Relaxed structures: BiIn3O6

A uniaxial stress strained BiIn3O6 along [11-20]. Positive strain is tensile. The atoms and the rest of the lattice relaxed, so that the only stress is the imposed one.

BiIn3O6 (R3), +1% uniaxial strain along [11-20], relaxed in PBE (VASP):
10
Lattice="2.8814 -4.9762 -1.6396 -0.0049 -4.9824 3.2893 -2.8909 -4.9818 -1.6394" pbc="T T T"
O 0.669 -6.223 -1.805
O -1.155 -8.752 -1.666
O 2.03 -8.759 -0.13
In -0.009 -12.812 0.014
In -0.007 -9.622 0.002
In -0.009 -5.296 0.01
Bi -0.004 -2.031 -0.006
O -1.93 -6.226 0.331
O 1.253 -6.224 1.485
O -0.91 -8.757 1.816

BiIn3O6 (R3), +2% uniaxial strain along [11-20], relaxed in PBE (VASP):
10
Lattice="2.9047 -4.9571 -1.6305 -0.0106 -4.9692 3.2788 -2.9247 -4.9691 -1.6297" pbc="T T T"
O 0.67 -6.204 -1.794
O -1.181 -8.72 -1.653
O 2.04 -8.735 -0.123
In -0.02 -12.775 0.026
In -0.015 -9.591 0.004
In -0.019 -5.285 0.018
Bi -0.007 -2.024 -0.012
O -1.955 -6.208 0.329
O 1.263 -6.205 1.483
O -0.929 -8.731 1.813

BiIn3O6 (R3), +3% uniaxial strain along [11-20], relaxed in PBE (VASP):
10
Lattice="2.9275 -4.9386 -1.6228 -0.0174 -4.9563 3.2682 -2.9591 -4.9578 -1.6209" pbc="T T T"
O 0.67 -6.185 -1.784
O -1.208 -8.69 -1.641
O 2.05 -8.711 -0.117
In -0.034 -12.74 0.036
In -0.026 -9.561 0.004
In -0.03 -5.276 0.025
Bi -0.009 -2.017 -0.018
O -1.981 -6.191 0.327
O 1.272 -6.186 1.481
O -0.95 -8.706 1.809

BiIn3O6 (R3), +3% uniaxial strain along [11-20], other dimensions held, relaxed in PBE (VASP):
10
Lattice="2.9433 -4.9959 -1.6498 0 -4.9959 3.2997 -2.9433 -4.9959 -1.6498" pbc="T T T"
O 0.693 -6.24 -1.817
O -1.174 -8.767 -1.675
O 2.082 -8.793 -0.134
In 0.007 -12.85 0.01
In 0.003 -9.657 -0.008
In -0.008 -5.323 0.012
Bi -0.003 -2.053 -0.015
O -1.969 -6.236 0.321
O 1.286 -6.241 1.491
O -0.919 -8.779 1.816
